Triclinic CuPS3 from first principles

CuPS3 was derived from CuPS3 (C2/m) by rearranging the P and Cu atoms into a pattern of space group P-1.

VASP relaxed the cell in PBEsol, with PBE PAW potentials (P, S, Cu), a 500 eV cutoff, Gaussian smearing of 0.1 eV. A copy was also relaxed with the machine-learned potential PET-MAD-S 1.6.

Computing times, on virtual CPUs of a shared Intel Xeon server
Method | k-points | One run
PBEsol (VASP) | 6×6×3 | 3 min on 16 CPUs
HSE06 (VASP) | 3×3×2 | 22 min on 16 CPUs
PET-MAD-S 1.6 | n/a | under 1 s on 1 CPU
One run is the wall time to compute the 20-atom cell from scratch, at fixed geometry with those k-points, plus any analysis of its bands, orbitals and charges, which differs between methods.

An atom moved by 1.9 Å as the cell relaxed, so its bonds may not be those that it was built with. The cell's proportions changed by 119% as it relaxed. The formation energy's elemental references include orthorhombic P and the S8 molecule. The density of states is a broadened average over interpolated bands, and can be 20% or more from the value at the Fermi level itself.

The crystal is triclinic, P-1 (No. 2), with a = 4.871 Å, b = 8.255 Å, c = 11.111 Å, α = 78.9°, β = 88.8°, γ = 77.5°. Its sites are P 2i (0.104, 0.324, 0.5146), 2i (0.274, 0.032, 0.7710); Cu 2i (0.044, 0.333, 0.9832), 2i (0.303, 0.086, 0.2946); S 2i (0.209, 0.509, 0.6046), 2i (0.350, 0.471, 0.0610), 2i (0.082, 0.842, 0.3580), 2i (0.940, 0.164, 0.1655), 2i (0.438, 0.211, 0.4341), 2i (0.357, 0.192, 0.8731).

At 0 K, PET-MAD-S 1.6 finds no imaginary vibration in a supercell of 80 atoms. In PBEsol another ordering, of space group C2/m, lies 97 meV/atom lower.

Property | Method and value
Formation energy (eV/atom) | PBEsol gives −0.110, PET-MAD-S 1.6 gives −0.172
Volume per atom (Å³) | PBEsol gives 21.40, PET-MAD-S 1.6 gives 22.38
Bulk modulus (GPa) | PET-MAD-S 1.6 gives 23
Density of states within 0.4 eV of E_F (states/eV per atom) | PBEsol gives 0.28

It has no band gap in PBEsol, and the states at the Fermi level are mainly S p and Cu d.

A sample of this composition has been made, with a cell that fits P42/mnm (Kuhn et al., 2016).